Crystal record: TaMnFe4 (P-6m2)

This crystal was derived from NbMnFe4 (P-6m2; itself made from Fe2W by substitution) by replacing Nb by Ta.

The geometry is from PBE (VASP, 500 eV cutoff) under symmetry constraints. Single-point runs followed with r2SCAN (VASP). Values from the machine-learned potential MACE-MPA-0 follow a separate relaxation.

Computing times, on virtual CPUs of a shared server
Method | k-points | One run
PBE (VASP) | 8×8×5 | 2.6 min on 16 CPUs
r2SCAN (VASP) | 8×8×5 | 6.4 min on 12 CPUs
MACE-MPA-0 | n/a | 1.7 s on 1 CPU
One run is the wall time to compute the 12-atom cell from scratch, at fixed geometry with those k-points, plus any analysis of its bands, orbitals and charges, which differs between methods.

The density of states is a broadened average over interpolated bands, and can be 20% or more from the value at the Fermi level itself. The formation energy's elemental references include antiferromagnetic fcc Mn. The spins were started parallel, and another order may lie lower.

Property | Method and value
Formation energy (eV/atom) | PBE gives −0.087, MACE-MPA-0 gives −0.088
Spin moment per atom (μB) | PBE gives 1.66, r2SCAN gives 1.92
Volume per atom (Å³) | PBE gives 12.66, MACE-MPA-0 gives 12.52
Bulk modulus (GPa) | MACE-MPA-0 gives 154
Density of states within 0.4 eV of E_F (states/eV per atom) | PBE gives 1.01, r2SCAN gives 0.50

It has no band gap in PBE, and the states at the Fermi level are mainly Fe d.

At 0 K, MACE-MPA-0 finds no imaginary vibration in a supercell of 48 atoms.

The crystal is hexagonal (P-6m2). Its primitive cell in POSCAR format:
TaMnFe4
1.0
-2.3745 4.1127 0
-2.3745 -4.1127 0
0 0 7.7783
Mn Fe Ta
2 8 2
Direct
0.3333 0.6667 0.1864
0.3333 0.6667 0.8136
0.6667 0.3333 0.7489
0.6667 0.3333 0.2511
0.8352 0.1648 0
0.0068 0.5034 0.5
0.4966 0.9932 0.5
0.8352 0.6704 0
0.3296 0.1648 0
0.4966 0.5034 0.5
0 0 0.6932
0 0 0.3068